Relaxed structures: CaMgLaAg

Films of CaMgLaAg with (110) faces were cut to different thicknesses. Each has the bulk's composition, and bare surfaces. The in-plane lattice was held at the bulk's, and all atoms relaxed.

CaMgLaAg (P4mm), relaxed in r2SCAN+SOC:
{"group": "P4mm", "cell": {"a": 3.833, "c": 7.823}, "sites": [["Ag", "1b", 0.5, 0.5, 0.7718], ["Ca", "1a", 0, 0, 0.9981], ["La", "1a", 0, 0, 0.5355], ["Mg", "1b", 0.5, 0.5, 0.2617]]}

The (110) surface of CaMgLaAg (P4mm), 5.3 Å film, relaxed in r2SCAN:
8
Lattice="7.8283 0 0 0 5.4202 0 0 0 15.6528" pbc="T T F"
Ca 0.006 2.71 6.335
La 3.664 2.71 6.487
Mg 5.816 0 6.713
Ag 1.732 0 6.809
Ag 1.732 2.71 8.844
Mg 5.816 2.71 8.94
La 3.664 0 9.166
Ca 0.006 0 9.318

The (110) surface of CaMgLaAg (P4mm), 5.3 Å film, relaxed in PBEsol:
8
Lattice="7.7253 0 0 0 5.3383 0 0 0 15.6528" pbc="T T F"
Ca 0.008 2.669 6.332
La 3.605 2.669 6.494
Mg 5.735 0 6.731
Ag 1.722 0 6.831
Ag 1.722 2.669 8.822
Mg 5.735 2.669 8.922
La 3.605 0 9.158
Ca 0.008 0 9.321

The (110) surface of CaMgLaAg (P4mm), 5.3 Å film, relaxed in r2SCAN+SOC:
8
Lattice="7.8227 0 0 0 5.4204 0 0 0 15.6528" pbc="T T F"
Ca 0.006 2.71 6.333
La 3.66 2.71 6.488
Mg 5.814 0 6.713
Ag 1.731 0 6.81
Ag 1.731 2.71 8.843
Mg 5.814 2.71 8.94
La 3.66 0 9.165
Ca 0.006 0 9.32

The (110) surface of CaMgLaAg (P4mm), 8.0 Å film, relaxed in r2SCAN:
12
Lattice="7.8283 0 0 0 5.4202 0 0 0 18.3056" pbc="T T F"
Ca 7.79 2.71 6.445
La 3.604 2.71 6.482
Ag 1.774 0 6.624
Mg 5.761 0 6.574
Ca 0.091 0 9.153
La 3.741 0 9.153
Ag 1.881 2.71 9.153
Mg 5.739 2.71 9.153
Ag 1.774 0 11.681
Mg 5.761 0 11.732
La 3.604 2.71 11.824
Ca 7.79 2.71 11.861

The (110) surface of CaMgLaAg (P4mm), 8.0 Å film, relaxed in PBEsol:
12
Lattice="7.7253 0 0 0 5.3383 0 0 0 18.3056" pbc="T T F"
Ca 7.698 2.669 6.448
La 3.539 2.669 6.547
Mg 5.677 0 6.603
Ag 1.769 0 6.652
Ca 0.089 0 9.153
La 3.689 0 9.153
Ag 1.827 2.669 9.153
Mg 5.691 2.669 9.153
Ag 1.769 0 11.653
Mg 5.677 0 11.703
La 3.539 2.669 11.758
Ca 7.698 2.669 11.858

The (110) surface of CaMgLaAg (P4mm), 8.0 Å film, relaxed in r2SCAN+SOC:
12
Lattice="7.8227 0 0 0 5.4204 0 0 0 18.3056" pbc="T T F"
Ca 7.784 2.71 6.445
La 3.601 2.71 6.48
Ag 1.774 0 6.625
Mg 5.757 0 6.572
Ca 0.09 0 9.153
La 3.737 0 9.153
Ag 1.884 2.71 9.153
Mg 5.733 2.71 9.153
Ag 1.774 0 11.68
Mg 5.757 0 11.734
La 3.601 2.71 11.825
Ca 7.784 2.71 11.86

The (110) surface of CaMgLaAg (P4mm), 10.6 Å film, relaxed in r2SCAN:
16
Lattice="7.8283 0 0 0 5.4202 0 0 0 20.9584" pbc="T T F"
Ca 7.798 2.71 6.35
La 3.636 2.71 6.434
Mg 5.756 0 6.597
Ag 1.785 0 6.681
Ag 1.791 2.71 8.949
Mg 5.786 2.71 9.017
Ca 0.041 0 9.193
La 3.671 0 9.194
Ca 0.041 2.71 11.766
La 3.671 2.71 11.765
Mg 5.786 0 11.941
Ag 1.791 0 12.009
Ag 1.785 2.71 14.278
Mg 5.756 2.71 14.362
La 3.636 0 14.525
Ca 7.798 0 14.609

The (110) surface of CaMgLaAg (P4mm), 10.6 Å film, relaxed in PBEsol:
16
Lattice="7.7253 0 0 0 5.3383 0 0 0 20.9584" pbc="T T F"
Ca 7.702 2.669 6.37
La 3.568 2.669 6.495
Ag 1.791 0 6.742
Mg 5.659 0 6.664
Ag 1.763 2.669 8.956
Mg 5.718 2.669 9.028
Ca 0.048 0 9.211
La 3.617 0 9.243
Ca 0.048 2.669 11.747
La 3.617 2.669 11.715
Mg 5.718 0 11.93
Ag 1.763 0 12.002
Ag 1.791 2.669 14.216
Mg 5.659 2.669 14.295
La 3.568 0 14.463
Ca 7.702 0 14.589

The (110) surface of CaMgLaAg (P4mm), 10.6 Å film, relaxed in r2SCAN+SOC:
16
Lattice="7.8227 0 0 0 5.4204 0 0 0 20.9584" pbc="T T F"
La 3.633 2.71 6.431
Ca 7.792 2.71 6.35
Mg 5.752 0 6.595
Ag 1.785 0 6.681
Ag 1.792 2.71 8.948
Mg 5.781 2.71 9.017
Ca 0.041 0 9.193
La 3.667 0 9.194
Ca 0.041 2.71 11.766
La 3.667 2.71 11.765
Mg 5.781 0 11.941
Ag 1.792 0 12.01
Ag 1.785 2.71 14.278
Mg 5.752 2.71 14.363
La 3.633 0 14.527
Ca 7.792 0 14.608
